Relaxed structures: HfSTe

In a sheet of HfSTe, every Hf atom was replaced by Mo or Sn. Each began in the structure of HfSTe, and the atoms and the in-plane lattice relaxed within its symmetry.

A sheet of MoSTe, unstable to distortion according to a learned potential, relaxed in PBE (GPAW):
3
Lattice="3.3167 0 0 -1.6584 2.8724 0 0 0 16.1245" pbc="T T F"
Te 0 0 6.331
Mo 1.658 0.957 8.343
S 0 1.915 9.813

A sheet of MoSTe, held on the lattice of HfSTe, spin-polarized, relaxed in PBE (GPAW):
3
Lattice="3.802 0 0 -1.901 3.2926 0 0 0 16.2318" pbc="T T F"
Te 0 0 6.648
Mo 1.901 1.098 8.475
S 0 2.195 9.518
